K3RbTa4O12 (C2)

K3RbTa4O12 was built from RbTaO3 (C2/m) by replacing 75% of the Rb by K in an ordered pattern.

Method
Structure relaxed by PBEsol in the program VASP. Relaxed separately: the machine-learned potential SevenNet-l3i5.

Computing times, on virtual CPUs of a shared server
Method | k-points | One run
PBEsol (VASP) | 3×3×3 | 5.8 min on 1 CPU
SevenNet-l3i5 | n/a | 1.4 s on 1 CPU
One run is the wall time to compute the 20-atom cell from scratch, at fixed geometry with those k-points, plus any analysis of its bands, orbitals and charges, which differs between methods.

Structure
The crystal is monoclinic (C2). Its primitive cell in extended XYZ format, in Å:
20
Lattice="-4.226 -0.4314 4.7887 4.226 -0.4314 4.7887 0 7.8579 -0.0324" pbc="T T T"
O 0.003 7.32 1.149
O 0.003 -0.325 8.396
O 1.347 6.462 5.829
O 1.347 0.533 3.716
O -1.333 0.501 3.71
O -1.333 6.495 5.835
O -0.033 3.087 3.153
O -0.033 3.908 6.392
O -2.795 1.204 5.933
O -2.795 5.791 3.612
O 2.767 5.83 3.576
O 2.767 1.165 5.969
K -0.006 1.209 6.318
K -0.006 5.786 3.227
K -2.121 3.498 4.773
Rb 2.224 3.498 4.773
Ta -2.623 -0.431 4.789
Ta 2.623 -0.431 4.789
Ta 0 5.602 7.055
Ta 0 1.393 2.49

Rb has 4 O at 2.68 to 2.81 Å; Ta has 6 O at 1.82 to 2.33 Å.

Properties
Band gap (eV): PBEsol gives 3.59
Formation energy (eV/atom): PBEsol gives −2.707, SevenNet-l3i5 gives −2.647
Volume per atom (Å³): PBEsol gives 15.90, SevenNet-l3i5 gives 16.56
Bulk modulus (GPa): SevenNet-l3i5 gives 68

In PBEsol the gap is indirect; the valence edge is mainly O p; the conduction edge is mainly Ta d.

Stability
At 0 K, SevenNet-l3i5 finds no imaginary vibration in a supercell of 80 atoms.